Computed properties of Zr2Si4C5Ge (P3m1)

This crystal was modelled from Sn2Si4C5Ge (P3m1; itself made from SiC by substitution) by replacing Sn by Zr.

Method
Structure relaxed by rev-vdW-DF2 in the program VASP.

Computing times, on virtual CPUs of a shared server
Method | k-points | One run
rev-vdW-DF2 (VASP) | 11×11×2 | 3.1 min on 2 CPUs
r2SCAN+rVV10 (VASP) | 11×11×2 | 3.9 min on 8 CPUs
One run is the wall time to compute the 12-atom cell from scratch, at fixed geometry with those k-points, plus any analysis of its bands, orbitals and charges, which differs between methods.

A machine-learned potential finds that this structure, once disturbed, distorts and gains at least 148 meV per atom. The density of states is a broadened average over interpolated bands, and can be 20% or more from the value at the Fermi level itself. The formation energy's elemental references include diamond-cubic C.

Structure
Trigonal, P3m1 (No. 156), with a = 3.166 Å, c = 18.238 Å
C 1a (0, 0, 0.0101), 1b (1/3, 2/3, 0.1474), 1c (2/3, 1/3, 0.3282), 1a (0, 0, 0.4626), 1c (2/3, 1/3, 0.8724)
Si 1a (0, 0, 0.1162), 1c (2/3, 1/3, 0.4328), 1b (1/3, 2/3, 0.8398), 1c (2/3, 1/3, 0.9780)
Ge 1b (1/3, 2/3, 0.7070)
Zr 1b (1/3, 2/3, 0.2723), 1a (0, 0, 0.5830)

Properties
Property | rev-vdW-DF2
Formation energy (eV/atom) | −0.079
Volume per atom (Å³) | 13.19
Density of states within 0.4 eV of E_F (states/eV per atom) | 0.13

It has no band gap in rev-vdW-DF2, and the states at the Fermi level are mainly Zr d.